Relaxed structures: TiAs

Films of TiAs with (001) faces were cut to different thicknesses. Each has the bulk's composition, and bare surfaces. The in-plane lattice was held at the bulk's, and all atoms relaxed.

TiAs (P213), relaxed in r2SCAN:
{"group": "P2_13", "cell": {"a": 5.038}, "sites": [["As", "4a", 0.0902, 0.5902, 0.9098], ["Ti", "4a", 0.1071, 0.1071, 0.1071]]}

TiAs (P213), relaxed in PBEsol:
{"group": "P2_13", "cell": {"a": 4.991}, "sites": [["As", "4a", 0.0916, 0.5916, 0.9084], ["Ti", "4a", 0.1073, 0.1073, 0.1073]]}

The (001) surface of TiAs (P213), 5.0 Å film, relaxed in r2SCAN:
8
Lattice="5.0383 0 0 0 5.0383 0 0 0 16.5663" pbc="T T F"
As 0 0 6.652
As 2.519 2.519 6.652
Ti 2.519 0 7.303
Ti 0 2.519 7.303
Ti 0 0 9.264
Ti 2.519 2.519 9.264
As 2.519 0 9.914
As 0 2.519 9.914

The (001) surface of TiAs (P213), 5.0 Å film, relaxed in PBEsol:
8
Lattice="4.9909 0 0 0 4.9909 0 0 0 16.5663" pbc="T T F"
As 0 0 6.647
As 2.495 2.495 6.647
Ti 2.495 0 7.321
Ti 0 2.495 7.321
Ti 0 0 9.245
Ti 2.495 2.495 9.245
As 2.495 0 9.92
As 0 2.495 9.92

The (001) surface of TiAs (P213), 7.5 Å film, relaxed in r2SCAN:
12
Lattice="5.0383 0 0 0 5.0383 0 0 0 19.0617" pbc="T T F"
As 0.167 0 6.723
As 2.686 2.519 6.722
Ti 0.167 2.519 7.136
Ti 2.686 5.038 7.137
As 2.686 0.001 9.531
As 0.167 2.518 9.531
Ti 2.686 2.52 9.532
Ti 0.167 5.037 9.53
Ti 2.686 0 11.926
Ti 0.167 2.52 11.925
As 0.167 0 12.34
As 2.686 2.519 12.339

The (001) surface of TiAs (P213), 7.5 Å film, relaxed in PBEsol:
12
Lattice="4.9909 0 0 0 4.9909 0 0 0 19.0617" pbc="T T F"
As 0.165 0 6.741
As 2.661 2.495 6.741
Ti 2.661 0 7.157
Ti 0.165 2.496 7.156
Ti 0.166 0 9.53
As 2.661 0 9.531
As 0.166 2.496 9.531
Ti 2.661 2.495 9.532
Ti 2.661 0 11.905
Ti 0.165 2.496 11.905
As 0.165 0 12.321
As 2.661 2.495 12.321

The (001) surface of TiAs (P213), 10.0 Å film, relaxed in r2SCAN:
16
Lattice="5.0383 0 0 0 5.0383 0 0 0 21.5572" pbc="T T F"
As 2.67 2.638 6.284
Ti 0.112 2.385 6.731
As 0.526 4.791 7.29
Ti 3.09 0.379 7.572
Ti 2.006 3.028 8.963
As 4.565 2.035 9.147
As 2.066 0.424 9.954
Ti 4.514 4.473 10.023
Ti 0.524 1.954 11.534
As 2.972 2.943 11.604
As 0.473 4.554 12.41
Ti 3.032 0.509 12.594
Ti 1.948 2.898 13.985
As 4.512 2.272 14.267
Ti 4.926 4.905 14.826
As 2.368 0.118 15.273

The (001) surface of TiAs (P213), 10.0 Å film, relaxed in PBEsol:
16
Lattice="4.9909 0 0 0 4.9909 0 0 0 21.5572" pbc="T T F"
As 2.798 2.686 6.352
Ti 0.34 2.161 6.71
As 0.497 4.677 7.376
Ti 3.017 0.437 7.576
Ti 1.963 3.03 8.975
As 4.494 2.047 9.135
As 2.037 0.458 9.967
Ti 4.462 4.468 10.058
Ti 0.529 1.972 11.5
As 2.954 2.953 11.59
As 0.497 4.542 12.422
Ti 3.028 0.534 12.582
Ti 1.974 2.932 13.982
As 4.494 2.182 14.182
Ti 4.651 4.657 14.847
As 2.193 0.191 15.205

The (001) surface of TiAs (P213), 12.5 Å film, relaxed in r2SCAN:
20
Lattice="5.0383 0 0 0 5.0383 0 0 0 24.0526" pbc="T T F"
As 2.714 2.659 6.281
Ti 0.15 2.425 6.733
As 0.588 4.823 7.268
Ti 3.149 0.388 7.56
Ti 2.064 3.037 8.956
As 4.618 2.047 9.14
As 2.135 0.43 9.948
Ti 4.592 4.493 10.009
Ti 0.625 1.977 11.489
As 3.041 2.976 11.589
As 0.521 4.581 12.463
Ti 3.144 0.542 12.563
Ti 2.073 3.065 14.044
As 4.654 2.089 14.105
As 2.099 0.472 14.913
Ti 4.583 4.52 15.096
Ti 0.63 2.131 16.493
As 3.107 2.735 16.785
Ti 2.669 0.094 17.32
As 0.195 4.898 17.772

The (001) surface of TiAs (P213), 12.5 Å film, relaxed in PBEsol:
20
Lattice="4.9909 0 0 0 4.9909 0 0 0 24.0526" pbc="T T F"
As 2.813 2.665 6.349
Ti 0.346 2.174 6.715
As 0.54 4.676 7.367
Ti 3.061 0.418 7.587
Ti 2.003 3.011 8.98
As 4.532 2.026 9.139
As 2.076 0.436 9.977
Ti 4.509 4.453 10.045
Ti 0.584 1.955 11.489
As 2.988 2.958 11.581
As 0.493 4.528 12.472
Ti 3.079 0.54 12.563
Ti 2.014 3.033 14.008
As 4.571 2.059 14.075
As 2.036 0.469 14.914
Ti 4.498 4.475 15.073
Ti 0.566 2.078 16.466
As 3.036 2.81 16.686
Ti 2.842 0.321 17.338
As 0.317 4.821 17.704
